Relaxed structures: Cs2BaCd2Te4

In Cs2BaCd2Te4, one Te atom in 12 (3-fold site) was replaced by Se or I. All runs used one cell of 27 atoms, in which the atoms and the lattice relaxed.

Cs2BaCd2Te4 (P-1), relaxed in r2SCAN (VASP):
{"group": "P-1", "cell": {"a": 4.802, "b": 9.241, "c": 9.498, "alpha": 70.58, "beta": 75.36, "gamma": 89.99}, "sites": [["Ba", "1a", 0, 0, 0], ["Cd", "2i", 0.3292, 0.0268, 0.3415], ["Cs", "2i", 0.127, 0.5509, 0.7466], ["Te", "2i", 0.2079, 0.1698, 0.5841], ["Te", "2i", 0.4766, 0.2494, 0.0465]]}

Cs2BaCd2Te4 (P-1), relaxed in PBEsol (GPAW):
{"group": "P-1", "cell": {"a": 4.713, "b": 9.039, "c": 9.312, "alpha": 70.73, "beta": 75.35, "gamma": 89.99}, "sites": [["Ba", "1a", 0, 0, 0], ["Cd", "2i", 0.3299, 0.0266, 0.3402], ["Cs", "2i", 0.1277, 0.5523, 0.7451], ["Te", "2i", 0.208, 0.172, 0.5839], ["Te", "2i", 0.4775, 0.2548, 0.0447]]}

Se substituting for Te (3-fold site) in Cs2BaCd2Te4 (P-1), 1 in 12, relaxed in r2SCAN (VASP):
27
Lattice="-3.1681 -4.7832 8.6916 5.9666 2.3927 8.6406 -9.1336 7.1746 0.0519" pbc="T T T"
Cd -3.182 2.391 0.254
Te -1.197 2.402 2.203
Cs -3.746 -0.002 3.92
Cs -3.794 4.821 3.883
Cs 0.563 -0.002 4.806
Te -1.983 -2.402 6.532
Te -1.959 2.396 6.524
Te -6.428 -0.004 7.232
Te 2.739 2.392 7.197
Te -6.428 4.788 7.229
Cd 0.062 2.393 8.437
Cd -9.089 4.728 8.491
Ba -3.164 0.005 8.703
Ba -3.166 4.778 8.703
Ba -12.204 2.392 8.823
Cd 2.784 0.002 8.894
Cd -6.429 2.391 8.947
Se -8.991 2.391 9.999
Te 0.105 -0.026 10.144
Te 0.105 4.81 10.146
Te -4.419 2.392 10.869
Te -4.364 7.165 10.894
Cs -6.965 4.746 12.589
Cs -2.611 0.016 13.485
Cs -2.616 4.774 13.474
Te -5.154 2.401 15.226
Cd -3.124 2.446 17.132

Se substituting for Te (3-fold site) in Cs2BaCd2Te4 (P-1), 1 in 12, relaxed in PBEsol (GPAW):
27
Lattice="-3.0947 -4.6939 8.508 5.8657 2.3489 8.4722 -8.9588 7.0407 0.0374" pbc="T T T"
Cd -3.108 2.346 0.239
Te -1.178 2.36 2.203
Cs -3.678 -0.002 3.821
Cs -3.723 4.73 3.787
Cs 0.564 -0.003 4.723
Te -1.912 2.353 6.343
Te -1.939 -2.36 6.353
Te 2.708 2.348 7.031
Te -6.288 -0.004 7.052
Te -6.288 4.699 7.05
Cd 0.065 2.35 8.262
Cd -8.912 4.641 8.303
Ba -3.089 0.005 8.521
Ba -3.091 4.69 8.522
Ba -11.959 2.347 8.632
Cd 2.756 0.002 8.71
Cd -6.276 2.347 8.749
Se -8.807 2.346 9.807
Te 0.116 -0.023 9.95
Te 0.116 4.72 9.952
Te -4.317 2.347 10.684
Te -4.272 7.028 10.711
Cs -6.821 4.66 12.309
Cs -2.535 0.017 13.217
Cs -2.54 4.686 13.207
Te -5.037 2.36 14.864
Cd -3.047 2.4 16.774

I substituting for Te (3-fold site) in Cs2BaCd2Te4 (P-1), 1 in 12, relaxed in r2SCAN (VASP):
27
Lattice="-3.1528 -4.9512 8.6052 6.0063 2.4773 8.5793 -9.1572 7.426 0.027" pbc="T T T"
Te -1.189 2.451 2.163
Cs -3.736 0.002 3.882
Cs -3.735 4.911 3.86
Cs 0.515 0.042 4.779
Te -1.983 -2.485 6.507
Te -2.033 2.479 6.533
Te 2.707 2.474 7.126
Te -6.429 -0.048 7.152
Te -6.428 5.002 7.155
Cd 0.094 -2.227 8.325
Cd 0.029 2.479 8.439
Cd -6.08 2.476 8.506
Ba 5.945 2.472 8.583
Ba -3.142 -0.022 8.673
Ba -3.14 4.978 8.676
Cd 2.834 0.053 8.771
Cd 2.83 4.901 8.761
Te 0.132 0.04 10.097
I -9.062 2.473 10.066
Te 0.132 4.918 10.094
Te -4.423 2.476 10.751
Te -4.335 7.45 10.779
Cs -6.885 4.989 12.45
Cs -2.609 -0.035 13.351
Cs -2.583 4.95 13.392
Te -5.139 2.482 15.094
Cd -3.062 2.224 16.915

I substituting for Te (3-fold site) in Cs2BaCd2Te4 (P-1), 1 in 12, relaxed in PBEsol (GPAW):
27
Lattice="-3.0694 -4.8613 8.4137 5.9037 2.4334 8.4096 -8.9702 7.291 0.006" pbc="T T T"
Cd -3.101 2.385 0.173
Te -1.162 2.403 2.161
Cs -3.663 0.003 3.785
Cs -3.66 4.816 3.766
Cs 0.517 0.043 4.692
Te -1.932 -2.436 6.318
Te -1.989 2.435 6.35
Te -6.273 -0.05 6.96
Te 2.668 2.429 6.964
Te -6.271 4.916 6.966
Cd 0.098 -2.196 8.153
Cd -5.907 2.431 8.307
Cd 0.031 2.436 8.258
Ba 5.843 2.428 8.411
Ba -3.055 -0.025 8.487
Ba -3.054 4.892 8.489
Cd 2.806 0.048 8.594
I -8.833 2.426 9.799
Te 0.151 0.043 9.901
Te 0.152 4.828 9.896
Te -4.313 2.431 10.56
Te -4.224 7.319 10.587
Cs -6.726 4.904 12.165
Cs -2.522 -0.036 13.072
Cs -2.49 4.862 13.113
Te -5.006 2.435 14.709
Cd -2.975 2.195 16.547
